Relaxed structures: Sn2BiNbO6

In Sn2BiNbO6, every Bi atom was replaced by Ti or La. Each began in the structure of Sn2BiNbO6, and the atoms and the lattice relaxed within its symmetry.

Sn2TiNbO6 (P4/mmm), spin-polarized, unstable to distortion according to a learned potential, relaxed in PBE (VASP):
{"group": "P4/mmm", "cell": {"a": 4.011, "c": 8.022}, "sites": [["Nb", "1d", 0.5, 0.5, 0.5], ["O", "2e", 0, 0.5, 0.5], ["O", "2f", 0, 0.5, 0], ["O", "2h", 0.5, 0.5, 0.2476], ["Sn", "2g", 0, 0, 0.2268], ["Ti", "1c", 0.5, 0.5, 0]]}
